Relaxed structures: Sb2SSe2

In Sb2SSe2 at 3 GPa, every Sb atom was replaced by Al or Ga. Each began in the structure of Sb2SSe2, and the atoms and the lattice relaxed at 3 GPa within its symmetry.

Sb2SSe2 (P3m1), at 3 GPa, relaxed in PBE+D3(BJ) (VASP):
{"group": "P3m1", "cell": {"a": 3.901, "c": 9.271}, "sites": [["S", "1b", "1/3", "2/3", 0.3575], ["Sb", "1b", "1/3", "2/3", 0.8017], ["Sb", "1c", "2/3", "1/3", 0.2058], ["Se", "1a", 0, 0, 0.0053], ["Se", "1c", "2/3", "1/3", 0.6298]]}

Sb2SSe2 (P3m1), at 3 GPa, relaxed in r2SCAN+rVV10 (VASP):
{"group": "P3m1", "cell": {"a": 3.919, "c": 9.382}, "sites": [["S", "1b", "1/3", "2/3", 0.3524], ["Sb", "1b", "1/3", "2/3", 0.803], ["Sb", "1c", "2/3", "1/3", 0.2043], ["Se", "1a", 0, 0, 0.0052], ["Se", "1c", "2/3", "1/3", 0.6352]]}

Sb2SSe2 (P3m1), at 3 GPa, relaxed in PBE+D3 (CP2K):
{"group": "P3m1", "cell": {"a": 3.95, "c": 9.362}, "sites": [["S", "1b", "1/3", "2/3", 0.3557], ["Sb", "1b", "1/3", "2/3", 0.8023], ["Sb", "1c", "2/3", "1/3", 0.2044], ["Se", "1a", 0, 0, 0.005], ["Se", "1c", "2/3", "1/3", 0.6327]]}

Al2SSe2 (P3m1), at 3 GPa, relaxed in PBE+D3(BJ) (VASP):
{"group": "P3m1", "cell": {"a": 3.548, "c": 8.727}, "sites": [["Al", "1a", 0, 0, 0.1958], ["Al", "1b", "1/3", "2/3", 0.7954], ["S", "1a", 0, 0, 0.672], ["Se", "1b", "1/3", "2/3", 0.3405], ["Se", "1c", "2/3", "1/3", 0.9963]]}

Al2SSe2 (P3m1), at 3 GPa, relaxed in r2SCAN+rVV10 (VASP):
{"group": "P3m1", "cell": {"a": 3.564, "c": 8.807}, "sites": [["Al", "1b", "1/3", "2/3", 0.8048], ["Al", "1c", "2/3", "1/3", 0.2037], ["S", "1b", "1/3", "2/3", 0.3238], ["Se", "1a", 0, 0, 0.0035], ["Se", "1c", "2/3", "1/3", 0.6642]]}

Al2SSe2 (P3m1), at 3 GPa, relaxed in PBE+D3 (CP2K):
{"group": "P3m1", "cell": {"a": 3.566, "c": 8.839}, "sites": [["Al", "1a", 0, 0, 0.1953], ["Al", "1b", "1/3", "2/3", 0.7962], ["S", "1a", 0, 0, 0.6745], ["Se", "1b", "1/3", "2/3", 0.338], ["Se", "1c", "2/3", "1/3", 0.9961]]}

Ga2SSe2 (P3m1), at 3 GPa, relaxed in PBE+D3(BJ) (VASP):
{"group": "P3m1", "cell": {"a": 3.608, "c": 8.658}, "sites": [["Ga", "1b", "1/3", "2/3", 0.8012], ["Ga", "1c", "2/3", "1/3", 0.2073], ["S", "1b", "1/3", "2/3", 0.3361], ["Se", "1a", 0, 0, 0.0035], ["Se", "1c", "2/3", "1/3", 0.6519]]}

Ga2SSe2 (P3m1), at 3 GPa, relaxed in r2SCAN+rVV10 (VASP):
{"group": "P3m1", "cell": {"a": 3.607, "c": 8.771}, "sites": [["Ga", "1b", "1/3", "2/3", 0.8022], ["Ga", "1c", "2/3", "1/3", 0.2056], ["S", "1b", "1/3", "2/3", 0.3303], ["Se", "1a", 0, 0, 0.0034], ["Se", "1c", "2/3", "1/3", 0.6584]]}

Ga2SSe2 (P3m1), at 3 GPa, relaxed in PBE+D3 (CP2K):
{"group": "P3m1", "cell": {"a": 3.626, "c": 8.83}, "sites": [["Ga", "1b", "1/3", "2/3", 0.8034], ["Ga", "1c", "2/3", "1/3", 0.205], ["S", "1b", "1/3", "2/3", 0.3319], ["Se", "1a", 0, 0, 0.0035], ["Se", "1c", "2/3", "1/3", 0.6562]]}
